Crystal record: Os5Sn2Si (I4/mmm)

Os5Sn2Si was modelled from Fe5Al2Si (I4/mmm) by replacing Al by Sn, then replacing Fe by Os.

How was it computed?
PBEsol: plane-wave DFT, gave the structure
HSE06: hybrid DFT, at the PBEsol geometry
PET-OMat-S: machine-learned potential, relaxed for itself

Computing times, on virtual CPUs of a shared Intel Xeon server
Method | k-points | One run
PBEsol | 6×5×6 | 3.1 min on 1 CPU
r2SCAN | 6×5×6 | 2.4 min on 1 CPU
HSE06 | 6×5×6 | 3.6 min on 12 CPUs
PET-OMat-S | n/a | under 1 s on 1 CPU
One run is the wall time to compute the 16-atom cell from scratch, at fixed geometry with those k-points, plus any analysis of its bands, orbitals and charges, which differs between methods.

PBEsol: This metal's shear constants change too much with the k-mesh or smearing to give. HSE06 tends to make a metal's bands too wide and its moments too large, so a GGA is often nearer to measurement. The density of states is a broadened average over interpolated bands, and can be 20% or more from the value at the Fermi level itself. A review of the runs doubts the density of states from PBEsol, as the average over energy may be far from the value at the Fermi level itself, and can even change the other way.

What does the calculation predict?
Formation energy (eV/atom): PBEsol gives 0.387, PET-OMat-S gives 0.398
Volume per atom (Å³): PBEsol gives 15.31, PET-OMat-S gives 15.96
Bulk modulus (GPa): PBEsol gives 241
Density of states within 0.4 eV of E_F (states/eV per atom): PBEsol gives 0.71, HSE06 gives 0.51

It has no band gap in PBEsol, and the states at the Fermi level are mainly Os d. It has none in HSE06 either.

What is known of its stability?
At 0 K, PBEsol finds no imaginary vibration at the zone centre, though PET-OMat-S finds it unstable, with imaginary vibration at the zone centre (down to 35i cm⁻¹). In PBEsol it is unstable against its elements.

Where are the atoms?
The crystal is tetragonal (I4/mmm). Its 16-atom cell in POSCAR format:
Os5Sn2Si
1.0
0 6.0213 0
0 0 6.0213
6.7546 3.0106 0
Sn Si Os
4 2 10
Direct
0.7476 0 0.5049
0.2524 0 0.4951
0.2476 0.5 0.5049
0.7524 0.5 0.4951
0.5 0 0
0 0.5 0
0 0 0
0.1405 0.75 0.219
0.8595 0.25 0.781
0.1405 0.25 0.219
0.8595 0.75 0.781
0.5 0.5 0
0.6405 0.25 0.219
0.3595 0.75 0.781
0.6405 0.75 0.219
0.3595 0.25 0.781